Relaxed structures: LiNbO3

In LiNbO3, one Nb atom in 8 was replaced by Ge, Zr or Hf. All runs used one cell of 40 atoms, in which the atoms and the lattice relaxed.

Ge substituting for Nb in LiNbO3 (R-3), 1 in 8, spin-polarized, relaxed in PBEsol (VASP):
{"group": "R3", "cell": {"a": 10.333, "c": 14.135}, "sites": [["Ge", "3a", 0, 0, 0.1543], ["Li", "3a", 0, 0, 0.3531], ["Li", "3a", 0, 0, 0.6451], ["Li", "9b", 0.1678, 0.3357, 0.9745], ["Li", "9b", 0.1712, 0.8258, 0.6928], ["Nb", "3a", 0, 0, 0.8573], ["Nb", "9b", 0.0039, 0.5018, 0.8539], ["Nb", "9b", 0.1664, 0.833, 0.4777], ["O", "9b", 0.0069, 0.8173, 0.5768], ["O", "9b", 0.0072, 0.8545, 0.2424], ["O", "9b", 0.0086, 0.3187, 0.5781], ["O", "9b", 0.0143, 0.1652, 0.0928], ["O", "9b", 0.0239, 0.6757, 0.0865], ["O", "9b", 0.1487, 0.4709, 0.0868], ["O", "9b", 0.1572, 0.0134, 0.7563], ["O", "9b", 0.1761, 0.1549, 0.9115]]}

Zr substituting for Nb in LiNbO3 (R-3), 1 in 8, spin-polarized, relaxed in PBEsol (VASP):
{"group": "R3", "cell": {"a": 10.441, "c": 14.149}, "sites": [["Li", "3a", 0, 0, 0.3576], ["Li", "3a", 0, 0, 0.641], ["Li", "9b", 0.0012, 0.4939, 0.3573], ["Li", "9b", 0.0047, 0.5041, 0.6442], ["Nb", "3a", 0, 0, 0.8536], ["Nb", "9b", 0.0005, 0.504, 0.1448], ["Nb", "9b", 0.0011, 0.4965, 0.8549], ["O", "9b", 0.0084, 0.8192, 0.5765], ["O", "9b", 0.0112, 0.3195, 0.5789], ["O", "9b", 0.0173, 0.8547, 0.2461], ["O", "9b", 0.0213, 0.6759, 0.0884], ["O", "9b", 0.0278, 0.1897, 0.0875], ["O", "9b", 0.1545, 0.4838, 0.09], ["O", "9b", 0.1591, 0.0168, 0.7551], ["O", "9b", 0.1737, 0.1517, 0.9111], ["Zr", "3a", 0, 0, 0.1432]]}
